Crystal record: Ba3Mn2O3S4 (P63)

This crystal was derived from Ba3V2O3S4 (P63) by replacing V by Mn.

How was it computed?
The geometry is from r2SCAN (our DFT code, 500 eV cutoff) under symmetry constraints. Values from PBEsol (our DFT code) and the machine-learned potential CHGNet 0.3.0 follow a separate relaxation.

Computing times, on virtual CPUs of a shared AMD EPYC server
Method | k-points | One run
r2SCAN (our DFT code) | 4×4×5 | 2.5 min on 2 CPUs
r2SCAN (VASP) | 4×4×5 | not given
PBEsol (our DFT code) | 4×4×5 | 2.8 min on 1 CPU
r2SCAN+rVV10 (our DFT code) | 4×4×5 | 61 s on 4 CPUs
HSEsol (our DFT code) | 2×2×3 | 1.9 min on 4 CPUs
HSE06 (our DFT code) | 4×4×5 | 1.8 min on 16 CPUs
CHGNet 0.3.0 | n/a | under 1 s on 1 CPU
PBEsol+DMFT (w2dynamics) | 6×4×4 | not given
One run is the wall time to compute the 24-atom cell from scratch, at fixed geometry with those k-points, plus any analysis of its bands, orbitals and charges, which differs between methods. DMFT's k-points and times are for primitive cells, which can have fewer atoms, and one run covers its bands and all the iterations of its loop.

r2SCAN tends to overstate a metal's moments. The formation energy's elemental references include antiferromagnetic fcc Mn and the S8 molecule. The spins were started parallel, and another order may lie lower.

What does the calculation predict?
Property | Method and value
Formation energy (eV/atom) | r2SCAN gives −2.064, PBEsol gives −1.833
Spin moment per atom (μB) | r2SCAN gives 0.50, PBEsol gives 0.45
Volume per atom (Å³) | r2SCAN gives 22.12, PBEsol gives 20.93, CHGNet 0.3.0 gives 22.60
Bulk modulus (GPa) | CHGNet 0.3.0 gives 39

It has no band gap in r2SCAN, and the states at the Fermi level are mainly S p and Mn d. Dynamical mean-field theory (PBEsol+DMFT in w2dynamics; U = 6.8 eV and J = 0.76 eV on Mn d; a static U of 8 eV on O p and 3 eV on S p) describes the paramagnet at 600 K. Such results depend on U and J, and some true Mott insulators stay metals. The paramagnet is a bad metal, in which d electrons of Mn scatter too strongly to form quasiparticles, so it has no mass enhancement. It has unscreened d moments of up to 4.0 μB.

What is known of its stability?
At 0 K, CHGNet 0.3.0 finds no imaginary vibration in a supercell of 48 atoms.

Where are the atoms?
{"space_group": "P63 (No. 173)", "abc_angstrom": [10.154, 10.154, 5.946], "angles": [90, 90, 120], "sites": [["O", "6c", 0.5304, 0.1639, 0.2447], ["S", "2b", 0.3333, 0.6667, 0.2884], ["S", "6c", 0.2115, 0.1765, 0.0063], ["Mn", "2a", 0, 0, 0.2554], ["Mn", "2b", 0.6667, 0.3333, 0.1494], ["Ba", "6c", 0.3782, 0.3125, 0.497]]}